Crystal record: Au8CuIn2 (Immm)

The starting structure is a calculated one from the Alexandria database (agm003515414).

r2SCAN: meta-GGA DFT (our DFT code), gave the structure
HSE06: hybrid DFT (our DFT code), at the r2SCAN geometry
PBEsol: plane-wave DFT (our DFT code), relaxed for itself
PET-MAD-S 1.6: machine-learned potential, relaxed for itself

Computing times, on virtual CPUs of a shared AMD EPYC server
Method | k-points | One run
r2SCAN (our DFT code) | 8×8×8 | 1.7 min on 2 CPUs
r2SCAN (VASP) | 8×8×8 | not given
PBEsol (our DFT code) | 8×8×8 | 1.7 min on 1 CPU
HSE06 (our DFT code) | 8×8×8 | 84 s on 16 CPUs
HISS (our DFT code) | 8×8×8 | 80 s on 16 CPUs
PET-MAD-S 1.6 | n/a | under 1 s on 1 CPU
One run is the wall time to compute the 11-atom cell from scratch, at fixed geometry with those k-points, plus any analysis of its bands, orbitals and charges, which differs between methods.

HSE06 tends to make a metal's bands too wide and its moments too large, so a GGA is often nearer to measurement. The density of states is a broadened average over interpolated bands, and can be 20% or more from the value at the Fermi level itself.

The crystal is orthorhombic (Immm). Its primitive cell in POSCAR format:
Au8CuIn2
1.0
-3.9181 0 0
0 8.4866 0
1.959 -4.2433 -6.095
Cu In Au
1 2 8
Direct
0 0 0
0.6386 0.6386 0.2773
0.3614 0.3614 0.7227
0.5 0.771 0
0.5 0.229 0
0.3273 0.8273 0.6545
0.6727 0.1727 0.3455
0.8373 0.0907 0.6747
0.1627 0.9093 0.3253
0.8373 0.584 0.6747
0.1627 0.416 0.3253

Property | r2SCAN | HSE06 | PBEsol | PET-MAD-S 1.6
Formation energy (eV/atom) | −0.103 | n/a | −0.090 | −0.093
Volume per atom (Å³) | 18.42 | n/a | 17.95 | 18.61
Bulk modulus (GPa) | n/a | n/a | 137 | 102
Density of states within 0.4 eV of E_F (states/eV per atom) | 0.31 | 0.26 | 0.32 | n/a
Highest phonon at Γ (cm⁻¹) | n/a | n/a | 158 | 144

It has no band gap in r2SCAN. It has none in HSE06 or HISS either.

At 0 K, PBEsol finds no imaginary vibration at the zone centre.